Relaxed structures: RbInS2

Films of RbInS2 with (110) faces were cut to different thicknesses. Each has the bulk's composition, and bare surfaces. Indices refer to the conventional cell of the ordered crystal (I-42d). The in-plane lattice was held at the bulk's, and all atoms relaxed.

The (110) surface of RbInS2 (I-42d), 5.2 Å film, relaxed in PBEsol (VASP):
8
Lattice="6.8007 0.0006 0 -1.1684 6.6996 0 0 0 16.4751" pbc="T T F"
Rb 2.262 3.151 6.341
S 1.185 6.149 6.786
S 5.758 1.915 7.039
In 0.652 0.51 8.246
In 4.052 0.51 8.229
S 2.357 1.915 9.436
S 4.585 6.149 9.689
Rb 5.662 3.151 10.134

The (110) surface of RbInS2 (I-42d), 7.8 Å film, relaxed in PBEsol (VASP):
12
Lattice="6.8007 0.0006 0 -1.1684 6.6996 0 0 0 19.0779" pbc="T T F"
Rb 2.92 2.604 6.252
S 6.314 2.127 6.378
S 1.154 5.836 7.45
In 0.228 0.361 7.686
S 2.514 2.263 9.465
Rb -0.471 3.484 9.539
In 2.187 6.647 9.539
S 4.613 6.216 9.613
In 3.133 3.637 11.392
S 1.567 5.489 11.627
S 4.995 3.236 12.7
Rb 4.88 6.674 12.826

The (110) surface of RbInS2 (I-42d), 10.4 Å film, relaxed in PBEsol (VASP):
16
Lattice="6.8007 0.0006 0 -1.1684 6.6996 0 0 0 21.6808" pbc="T T F"
S 6.309 2.237 6.283
Rb 2.87 2.755 6.475
S 1.079 5.949 7.535
In 0.13 0.465 7.629
Rb 6.153 3.596 9.29
S 4.484 6.256 9.469
In 2.077 6.673 9.678
S 2.243 2.219 9.819
S 1.658 5.569 11.861
In 2.661 3.324 12.003
S 5.068 2.907 12.211
Rb 6.738 0.246 12.391
S 1.664 2.599 14.146
In -0.454 3.815 14.051
Rb 2.286 6.105 15.206
S 5.725 5.586 15.398
